CsNiS2 (R-3m)

This crystal was derived from CsRhSe2 (R-3m) by replacing Se by S, then replacing Rh by Ni.

How was it computed?
Structure relaxed by r2SCAN in our DFT code. Relaxed separately: the hybrid HSE06 (our DFT code) and PBEsol (our DFT code).

Computing times, on virtual CPUs of a shared AMD EPYC server
Method | k-points | One run
r2SCAN (our DFT code) | 12×12×12 | 1.9 min on 1 CPU
r2SCAN (GPAW) | 12×12×12 | not given
PBEsol (our DFT code) | 12×12×12 | 63 s on 1 CPU
r2SCAN+rVV10 (our DFT code) | 12×12×12 | 63 s on 1 CPU
HSE06 (our DFT code) | 11×11×11 | 49 s on 16 CPUs
HISS (our DFT code) | 11×11×11 | 54 s on 16 CPUs
PBEsol+DMFT (w2dynamics) | 10×10×10 | not given
One run is the wall time to compute the 4-atom cell from scratch, at fixed geometry with those k-points, plus any analysis of its bands, orbitals and charges, which differs between methods. DMFT's k-points and times are for primitive cells, which can have fewer atoms, and one run covers its bands and all the iterations of its loop.

r2SCAN tends to overstate a metal's moments. The formation energy's elemental references include the S8 molecule. HSE06 tends to make a metal's bands too wide and its moments too large, so a GGA is often nearer to measurement. The density of states is a broadened average over interpolated bands, and can be 20% or more from the value at the Fermi level itself. Bulk CsNiS2 (CsNiS2) was computed with parallel spins. At its relaxed geometry under PBEsol, the lower of two antiparallel starts ends within 15 meV per magnetic atom, so the true order is left open. That test may not hold for r2SCAN, which finds much larger moments.

Where are the atoms?
The crystal is trigonal (R-3m). Its primitive cell in extended XYZ format, in Å:
4
Lattice="-3.6474 0 0 1.8237 3.1587 0 1.8237 -1.0529 -7.6079" pbc="T T T"
S 0 2.106 -2.655
S 0 0 -4.953
Ni 1.824 1.053 -3.804
Cs 0 0 0

What does the calculation predict?
Formation energy (eV/atom): r2SCAN gives −0.623, HSE06 gives −0.589, PBEsol gives −0.519
Spin moment per atom (μB): r2SCAN gives 0.25, HSE06 gives 0.25, PBEsol gives 0.24
Volume per atom (Å³): r2SCAN gives 21.91, HSE06 gives 22.32, PBEsol gives 20.77
Density of states within 0.4 eV of E_F (states/eV per atom): r2SCAN gives 0.48, HSE06 gives 0.37, PBEsol gives 0.68

It has no band gap in r2SCAN, and the states at the Fermi level are mainly S p and Ni d. It has none in HSE06 or HISS either. Dynamical mean-field theory (PBEsol+DMFT in w2dynamics; U = 8.5 eV and J = 0.93 eV on Ni d; a static U of 3 eV on S p) describes the paramagnet at 600 K. Such results depend on U and J, and some true Mott insulators stay metals. The paramagnet is a metal whose quasiparticles are damped, so its mass enhancement is rough. It has a mass enhancement of 1.7 and no large unscreened d moment.

What is known of its stability?
At 0 K, the machine-learned potential PET-OMat-S finds it unstable against strain.